Monoclinic CaH2PbO2Br2 from first principles

The starting structure is a calculated one from the Open Quantum Materials Database.

Method
r2SCAN: meta-GGA DFT (our DFT code), gave the structure
HSE06: hybrid DFT (our DFT code), relaxed for itself
PBEsol: plane-wave DFT (our DFT code), relaxed for itself

Computing times, on virtual CPUs of a shared Intel Xeon server
Method | k-points | One run
r2SCAN (our DFT code) | 7×7×4 | 2.2 min on 1 CPU
r2SCAN (VASP) | 7×7×4 | not given
PBEsol (our DFT code) | 7×7×4 | 87 s on 1 CPU
r2SCAN+rVV10 (our DFT code) | 7×7×4 | 91 s on 1 CPU
HSE06 (our DFT code) | 7×7×4 | 4.2 min on 2 CPUs
HSEsol (our DFT code) | 4×4×2 | 1.7 min on 1 CPU
One run is the wall time to compute the 8-atom cell from scratch, at fixed geometry with those k-points, plus any analysis of its bands, orbitals and charges, which differs between methods.

Spin-orbit coupling is left out of the properties listed below, though the crystal holds Pb. The formation energy's elemental references include the Br2 molecule.

Structure
The crystal is monoclinic (Cm). Its primitive cell in JSON:
{"lattice_angstrom": [[5.7454, -1.9692, 0.0318], [5.7454, 1.9692, 0.0318], [-3.5163, 0.0, 6.4728]], "species": ["H", "H", "O", "O", "Ca", "Br", "Br", "Pb"], "fractional": [[0.0539, 0.0539, 0.6419], [0.31, 0.31, 0.8704], [0.3891, 0.3891, 0.8554], [0.9801, 0.9801, 0.6706], [0.0055, 0.0055, 0.004], [0.5869, 0.5869, 0.3931], [0.7326, 0.7326, 0.0527], [0.3547, 0.3547, 0.5107]]}

Properties
Property | r2SCAN | HSE06 | PBEsol
Band gap (eV) | 3.71 | 4.24 | 3.13
Formation energy (eV/atom) | −1.716 | −1.600 | −1.609
Volume per atom (Å³) | 18.36 | 18.73 | 17.74
Bulk modulus (GPa) | n/a | n/a | 33
Harmonic-mean electron mass (m_e) | 0.569 | n/a | 0.514

In r2SCAN the gap is indirect; the valence edge is mainly Br p, O p and Pb s; the conduction edge is mainly Pb p.

Stability
At 0 K, PBEsol finds no imaginary vibration at the zone centre.